Relaxed structures: BaLaPd2P2

Biaxial strain was applied to BaLaPd2P2 in the (0001) plane. Positive strain is tensile. Indices refer to the conventional cell of the ordered crystal (P-3m1). The atoms and the rest of the lattice relaxed, so that the only stress is the imposed one.

BaLaPd2P2 (P-3m1), relaxed in r2SCAN (VASP):
{"group": "P-3m1", "cell": {"a": 4.243, "c": 8.756}, "sites": [["Ba", "1a", 0, 0, 0], ["La", "1b", 0, 0, 0.5], ["P", "2d", "1/3", "2/3", 0.7269], ["Pd", "2d", "1/3", "2/3", 0.2656]]}

BaLaPd2P2 (P-3m1), relaxed in PBEsol (VASP):
{"group": "P-3m1", "cell": {"a": 4.193, "c": 8.647}, "sites": [["Ba", "1a", 0, 0, 0], ["La", "1b", 0, 0, 0.5], ["P", "2d", "1/3", "2/3", 0.7262], ["Pd", "2d", "1/3", "2/3", 0.2645]]}

BaLaPd2P2 (P-3m1), relaxed in SG4 (VASP):
{"group": "P-3m1", "cell": {"a": 4.188, "c": 8.627}, "sites": [["Ba", "1a", 0, 0, 0], ["La", "1b", 0, 0, 0.5], ["P", "2d", "1/3", "2/3", 0.7258], ["Pd", "2d", "1/3", "2/3", 0.2644]]}

BaLaPd2P2 (P-3m1), -1.2% biaxial strain in the (0001) plane, relaxed in r2SCAN (VASP):
{"group": "P-3m1", "cell": {"a": 4.192, "c": 8.827}, "sites": [["Ba", "1a", 0, 0, 0], ["La", "1b", 0, 0, 0.5], ["P", "2d", "1/3", "2/3", 0.727], ["Pd", "2d", "1/3", "2/3", 0.2647]]}

BaLaPd2P2 (P-3m1), -1.2% biaxial strain in the (0001) plane, relaxed in PBEsol (VASP):
{"group": "P-3m1", "cell": {"a": 4.143, "c": 8.732}, "sites": [["Ba", "1a", 0, 0, 0], ["La", "1b", 0, 0, 0.5], ["P", "2d", "1/3", "2/3", 0.7264], ["Pd", "2d", "1/3", "2/3", 0.2636]]}

BaLaPd2P2 (P-3m1), -1.2% biaxial strain in the (0001) plane, relaxed in SG4 (VASP):
{"group": "P-3m1", "cell": {"a": 4.138, "c": 8.711}, "sites": [["Ba", "1a", 0, 0, 0], ["La", "1b", 0, 0, 0.5], ["P", "2d", "1/3", "2/3", 0.726], ["Pd", "2d", "1/3", "2/3", 0.2633]]}

BaLaPd2P2 (P-3m1), -2.4% biaxial strain in the (0001) plane, relaxed in r2SCAN (VASP):
{"group": "P-3m1", "cell": {"a": 4.141, "c": 8.91}, "sites": [["Ba", "1a", 0, 0, 0], ["La", "1b", 0, 0, 0.5], ["P", "2d", "1/3", "2/3", 0.7271], ["Pd", "2d", "1/3", "2/3", 0.2637]]}

BaLaPd2P2 (P-3m1), -2.4% biaxial strain in the (0001) plane, relaxed in PBEsol (VASP):
{"group": "P-3m1", "cell": {"a": 4.093, "c": 8.815}, "sites": [["Ba", "1a", 0, 0, 0], ["La", "1b", 0, 0, 0.5], ["P", "2d", "1/3", "2/3", 0.7262], ["Pd", "2d", "1/3", "2/3", 0.2622]]}

BaLaPd2P2 (P-3m1), -2.4% biaxial strain in the (0001) plane, relaxed in SG4 (VASP):
{"group": "P-3m1", "cell": {"a": 4.087, "c": 8.797}, "sites": [["Ba", "1a", 0, 0, 0], ["La", "1b", 0, 0, 0.5], ["P", "2d", "1/3", "2/3", 0.726], ["Pd", "2d", "1/3", "2/3", 0.2621]]}

BaLaPd2P2 (P-3m1), -3.6% biaxial strain in the (0001) plane, relaxed in r2SCAN (VASP):
{"group": "P-3m1", "cell": {"a": 4.09, "c": 8.995}, "sites": [["Ba", "1a", 0, 0, 0], ["La", "1b", 0, 0, 0.5], ["P", "2d", "1/3", "2/3", 0.7269], ["Pd", "2d", "1/3", "2/3", 0.2625]]}

BaLaPd2P2 (P-3m1), -3.6% biaxial strain in the (0001) plane, relaxed in PBEsol (VASP):
{"group": "P-3m1", "cell": {"a": 4.043, "c": 8.918}, "sites": [["Ba", "1a", 0, 0, 0], ["La", "1b", 0, 0, 0.5], ["P", "2d", "1/3", "2/3", 0.7258], ["Pd", "2d", "1/3", "2/3", 0.2608]]}

BaLaPd2P2 (P-3m1), -3.6% biaxial strain in the (0001) plane, relaxed in SG4 (VASP):
{"group": "P-3m1", "cell": {"a": 4.037, "c": 8.9}, "sites": [["Ba", "1a", 0, 0, 0], ["La", "1b", 0, 0, 0.5], ["P", "2d", "1/3", "2/3", 0.7257], ["Pd", "2d", "1/3", "2/3", 0.2608]]}

BaLaPd2P2 (P-3m1), -3.6% biaxial strain in the (0001) plane, other dimensions held, relaxed in r2SCAN (VASP):
{"group": "P-3m1", "cell": {"a": 4.09, "c": 8.755}, "sites": [["Ba", "1a", 0, 0, 0], ["La", "1b", 0, 0, 0.5], ["P", "2d", "1/3", "2/3", 0.7274], ["Pd", "2d", "1/3", "2/3", 0.2611]]}

BaLaPd2P2 (P-3m1), -3.6% biaxial strain in the (0001) plane, other dimensions held, relaxed in PBEsol (VASP):
{"group": "P-3m1", "cell": {"a": 4.043, "c": 8.647}, "sites": [["Ba", "1a", 0, 0, 0], ["La", "1b", 0, 0, 0.5], ["P", "2d", "1/3", "2/3", 0.7265], ["Pd", "2d", "1/3", "2/3", 0.2596]]}

BaLaPd2P2 (P-3m1), -3.6% biaxial strain in the (0001) plane, other dimensions held, relaxed in SG4 (VASP):
{"group": "P-3m1", "cell": {"a": 4.037, "c": 8.626}, "sites": [["Ba", "1a", 0, 0, 0], ["La", "1b", 0, 0, 0.5], ["P", "2d", "1/3", "2/3", 0.7263], ["Pd", "2d", "1/3", "2/3", 0.2594]]}
